Orthorhombic Ba7Y3C2 from first principles

This crystal was derived from Ba7In3O2 (Cmmm) by replacing In by Y, then replacing O by C.

How was it computed?
PBEsol: plane-wave DFT (our DFT code), gave the structure
HSE06: hybrid DFT (our DFT code), at the PBEsol geometry
r2SCAN: meta-GGA DFT (VASP), at the PBEsol geometry

Computing times, on virtual CPUs of a shared Intel Xeon server
Method | k-points | One run
PBEsol (our DFT code) | 6×6×6 | 3.2 min on 1 CPU
r2SCAN (VASP) | 6×6×6 | not given
HSE06 (our DFT code) | 6×6×6 | 1.8 min on 16 CPUs
One run is the wall time to compute the 12-atom cell from scratch, at fixed geometry with those k-points, plus any analysis of its bands, orbitals and charges, which differs between methods.

A machine-learned potential finds that this structure, once disturbed, distorts and gains at least 135 meV per atom. The formation energy's elemental references include diamond-cubic C. HSE06 tends to make a metal's bands too wide and its moments too large, so a GGA is often nearer to measurement. The density of states is a broadened average over interpolated bands, and can be 20% or more from the value at the Fermi level itself.

Where are the atoms?
The crystal is orthorhombic (Cmmm). Its primitive cell in POSCAR format:
Ba7Y3C2
1.0
5.9444 0 0
0 0 6.0567
2.9722 -12.7492 0
C Y Ba
2 3 7
Direct
0.1 0 0.8
0.9 0 0.2
0.5 0.5 0
0.282 0.5 0.4359
0.718 0.5 0.5641
0 0 0
0.1985 0 0.603
0.8015 0 0.397
0.3974 0 0.2051
0.6026 0 0.7949
0.11 0.5 0.78
0.89 0.5 0.22

What does the calculation predict?
Formation energy (eV/atom): PBEsol gives 0.557
Volume per atom (Å³): PBEsol gives 38.25
Density of states within 0.4 eV of E_F (states/eV per atom): PBEsol gives 1.63, HSE06 gives 1.08, r2SCAN gives 1.40
Highest phonon at Γ (cm⁻¹): PBEsol gives 333

It has no band gap in PBEsol. It has none in HSE06 either. The machine-learned potential MACE-MPA-0 has no result, as it relaxes the crystal to another structure.

What is known of its stability?
At 0 K, PBEsol finds it unstable, with imaginary vibration at the zone centre (down to 54i cm⁻¹). In PBEsol it is unstable against its elements.